Relaxed structures: Li

In pure Li, a fraction x of the Li atoms was replaced by Y. Every composition used one cell of 8 atoms, and the atoms and the lattice relaxed.

Li (P63/mmc), relaxed in HSE03:
{"group": "P6_3/mmc", "cell": {"a": 3.076, "c": 5.044}, "sites": [["Li", "2d", "1/3", "2/3", 0.75]]}

LiY (Cmmm), relaxed in PBEsol:
{"group": "Cmmm", "cell": {"a": 5.209, "b": 5.211, "c": 3.678}, "sites": [["Li", "2c", 0, 0.5, 0.5], ["Y", "2a", 0, 0, 0]]}

LiY (Cmmm), relaxed in r2SCAN:
{"group": "Cmmm", "cell": {"a": 5.292, "b": 5.296, "c": 3.738}, "sites": [["Li", "2c", 0, 0.5, 0.5], ["Y", "2a", 0, 0, 0]]}

LiY3 (P63/mmc), unstable to distortion according to a learned potential, relaxed in PBEsol:
{"group": "P6_3/mmc", "cell": {"a": 6.941, "c": 5.486}, "sites": [["Li", "2c", "1/3", "2/3", 0.25], ["Y", "6h", 0.1684, 0.3367, 0.75]]}

LiY3 (P63/mmc), unstable to distortion according to a learned potential, relaxed in r2SCAN:
{"group": "P6_3/mmc", "cell": {"a": 7.093, "c": 5.571}, "sites": [["Li", "2c", "1/3", "2/3", 0.25], ["Y", "6h", 0.1685, 0.337, 0.75]]}

LiY3 (P63/mmc), unstable to distortion according to a learned potential, relaxed in HSE06:
{"group": "P6_3/mmc", "cell": {"a": 7.113, "c": 5.602}, "sites": [["Li", "2c", "1/3", "2/3", 0.25], ["Y", "6h", 0.1679, 0.3359, 0.75]]}

LiY3 (P63/mmc), unstable to distortion according to a learned potential, relaxed in HSE03:
{"group": "P6_3/mmc", "cell": {"a": 7.105, "c": 5.612}, "sites": [["Li", "2c", "1/3", "2/3", 0.25], ["Y", "6h", 0.1679, 0.3359, 0.75]]}

Y (P63/mmc), relaxed in PBEsol:
{"group": "P6_3/mmc", "cell": {"a": 3.598, "c": 5.594}, "sites": [["Y", "2d", "1/3", "2/3", 0.75]]}

Y (P63/mmc), relaxed in HSE06:
{"group": "P6_3/mmc", "cell": {"a": 3.694, "c": 5.705}, "sites": [["Y", "2d", "1/3", "2/3", 0.75]]}

Y (P63/mmc), relaxed in HSE03:
{"group": "P6_3/mmc", "cell": {"a": 3.69, "c": 5.707}, "sites": [["Y", "2d", "1/3", "2/3", 0.75]]}
